Relaxed structures: HfSnTe2Se2

In a sheet of HfSnTe2Se2, every Sn atom was replaced by Zr, W or Pb. Each began in the structure of HfSnTe2Se2, and the atoms and the in-plane lattice relaxed within its symmetry.

A sheet of HfSnTe2Se2, relaxed in revPBE (SIESTA):
6
Lattice="0 -7.1089 0 3.9371 0 0 0 0 16.3346" pbc="T T F"
Te 0 -2.057 6.349
Te 1.969 -6.128 6.421
Sn 1.969 -3.619 8.03
Hf 0 -0.001 8.487
Se 0 -4.766 9.726
Se 1.969 -1.201 9.81

A sheet of HfZrTe2Se2, relaxed in revPBE (SIESTA):
6
Lattice="0 -6.8152 0 3.9381 0 0 0 0 16.4379" pbc="T T F"
Te 1.969 -5.683 6.526
Te 0 -2.271 6.529
Hf 0 -6.811 8.391
Zr 1.969 -3.407 8.41
Se 0 -4.572 9.899
Se 1.969 -1.109 9.884

A sheet of HfWTe2Se2, unstable to distortion according to a learned potential, relaxed in PBE (GPAW):
6
Lattice="0 -6.2824 0 3.6392 0 0 0 0 16.4035" pbc="T T F"
Te 1.82 -5.212 6.439
Te 0 -2.117 6.507
W 1.82 -3.181 8.31
Hf 0 -6.271 8.424
Se 0 -4.089 9.903
Se 1.82 -1.118 9.951

A sheet of HfWTe2Se2, unstable to distortion according to a learned potential, relaxed in revPBE (SIESTA):
6
Lattice="0 -6.412 0 3.7079 0 0 0 0 16.4035" pbc="T T F"
Te 1.854 -5.322 6.435
Te 0 -2.155 6.502
W 1.854 -3.255 8.302
Hf 0 -6.397 8.429
Se 0 -4.18 9.916
Se 1.854 -1.132 9.948

A sheet of HfPbTe2Se2, unstable to distortion according to a learned potential, relaxed in PBEsol (VASP):
6
Lattice="0 -7.214 0 3.7578 0 0 0 0 16.4695" pbc="T T F"
Te 0 -1.752 6.369
Te 1.879 -6.348 6.567
Pb 1.879 -3.69 8.23
Hf 0 -7.211 8.698
Se 0 -4.991 9.939
Se 1.879 -1.257 9.933

A sheet of HfPbTe2Se2, unstable to distortion according to a learned potential, relaxed in revPBE (SIESTA):
6
Lattice="0 -7.439 0 3.8933 0 0 0 0 16.4695" pbc="T T F"
Te 0 -1.808 6.299
Te 1.947 -6.542 6.517
Pb 1.947 -3.814 8.297
Hf 0 -7.436 8.674
Se 0 -5.201 9.994
Se 1.947 -1.235 9.955

A sheet of HfPbTe2Se2, held on the lattice of HfSnTe2Se2, relaxed in PBE (GPAW):
6
Lattice="0 -7.0224 0 3.8682 0 0 0 0 16.3346" pbc="T T F"
Te 0 -1.776 6.155
Te 1.934 -6.169 6.378
Pb 1.934 -3.58 8.11
Hf 0 -0.013 8.516
Se 0 -4.84 9.835
Se 1.934 -1.178 9.83

A sheet of HfPbTe2Se2, held on the lattice of HfSnTe2Se2, relaxed in PBEsol (VASP):
6
Lattice="0 -6.9083 0 3.803 0 0 0 0 16.3346" pbc="T T F"
Te 0 -1.758 6.18
Te 1.902 -6.065 6.394
Pb 1.902 -3.512 8.09
Hf 0 -0.014 8.519
Se 0 -4.752 9.819
Se 1.902 -1.17 9.823

A sheet of HfPbTe2Se2, held on the lattice of HfSnTe2Se2, relaxed in revPBE (SIESTA):
6
Lattice="0 -7.1077 0 3.9358 0 0 0 0 16.3346" pbc="T T F"
Te 0 -1.812 6.122
Te 1.968 -6.236 6.352
Pb 1.968 -3.622 8.136
Hf 0 -0.009 8.505
Se 1.968 -1.16 9.839
Se 0 -4.93 9.87
